Relaxed structures: Ge3SiO8

One point defect at a time was put into Ge3SiO8: O vacancy (site 3 of 3); Si-on-Ge antisite (site 2 of 2). The perfect cell has 36 atoms. Its lattice was held, and the atoms relaxed.

A neutral O vacancy (site 3 of 3) in Ge3SiO8 (Immm), 36-atom cell, relaxed in PBE (VASP):
{"group": "Imm2", "cell": {"a": 6.267, "b": 17.13, "c": 6.244}, "sites": [["Ge", "2b", 0, 0.5, 0.0007], ["Ge", "4d", 0, 0.0835, 0.4994], ["Ge", "4d", 0, 0.1666, 0.0005], ["Ge", "4d", 0, 0.2515, 0.4982], ["Ge", "4d", 0, 0.4216, 0.5107], ["O", "2a", 0, 0, 0.302], ["O", "2a", 0, 0, 0.6987], ["O", "2b", 0, 0.5, 0.2944], ["O", "4d", 0, 0.1664, 0.6956], ["O", "4d", 0, 0.1672, 0.3044], ["O", "4d", 0, 0.3331, 0.7012], ["O", "4d", 0, 0.336, 0.3025], ["O", "8e", 0.1874, 0.0781, 0.003], ["O", "8e", 0.1883, 0.413, 0.9906], ["O", "8e", 0.1884, 0.254, 0.0015], ["Si", "2a", 0, 0, 0.0015], ["Si", "4d", 0, 0.3331, 0.0005]]}

A neutral Si-on-Ge antisite (site 2 of 2) in Ge3SiO8 (Immm), 36-atom cell, relaxed in PBE (VASP):
{"group": "Immm", "cell": {"a": 6.244, "b": 6.267, "c": 17.13}, "sites": [["Ge", "4i", 0, 0, 0.1672], ["Ge", "4j", 0, 0.5, 0.0822], ["Ge", "4j", 0, 0.5, 0.25], ["Ge", "4j", 0, 0.5, 0.4176], ["O", "4e", 0.2003, 0.5, 0.5], ["O", "4f", 0.2032, 0.5, 0], ["O", "8l", 0, 0.1831, 0.4175], ["O", "8l", 0, 0.1883, 0.2552], ["O", "8l", 0, 0.1884, 0.0791], ["O", "8m", 0.195, 0.5, 0.334], ["O", "8m", 0.1994, 0.5, 0.1661], ["Si", "2a", 0, 0, 0], ["Si", "2c", 0, 0, 0.5], ["Si", "4i", 0, 0, 0.3358]]}
